Tetragonal ZnGe4S5 from first principles

ZnGe4S5 was derived from PbSn4S5 (I4/mmm; itself made from PbSn4Te5 by substitution) by replacing Sn by Ge, then replacing Pb by Zn.

Structure relaxed by PBEsol in the program VASP. Relaxed separately: the machine-learned potential PET-OMat-S.

Computing times, on virtual CPUs of a shared server
Method | k-points | One run
PBEsol (VASP) | 8×8×8 | 4.4 min on 2 CPUs
PET-OMat-S | n/a | under 1 s on 1 CPU
One run is the wall time to compute the 10-atom cell from scratch, at fixed geometry with those k-points, plus any analysis of its bands, orbitals and charges, which differs between methods.

A machine-learned potential finds that this structure, once disturbed, distorts and gains at least 69 meV per atom. The formation energy's elemental references include the S8 molecule.

The crystal is tetragonal (I4/mmm). Its primitive cell in POSCAR format:
ZnGe4S5
1.0
0 0 -3.7544
0 -3.7544 0
-13.1356 1.8772 -1.8772
S Ge Zn
5 4 1
Direct
0.0932 0.9068 0.8136
0.5 0.5 0
0.9068 0.0932 0.1864
0.2993 0.7007 0.4014
0.7007 0.2993 0.5986
0.4046 0.5954 0.1909
0.7985 0.2015 0.403
0.2015 0.7985 0.597
0.5954 0.4046 0.8091
0 0 0

Zn has 6 S at 2.45 to 2.65 Å; Ge has 6 S at 2.51 to 2.85 Å.

Method | Formation energy (eV/atom) | Volume per atom (Å³)
PBEsol | −0.318 | 18.52
PET-OMat-S | −0.266 | 19.96

It has no band gap in PBEsol. Local-orbital vdW-DF-C09 in the program SIESTA disagrees on the formation energy, giving −0.591 eV/atom.

At 0 K, PET-OMat-S finds it unstable, with imaginary vibration at the zone centre (down to 147i cm⁻¹).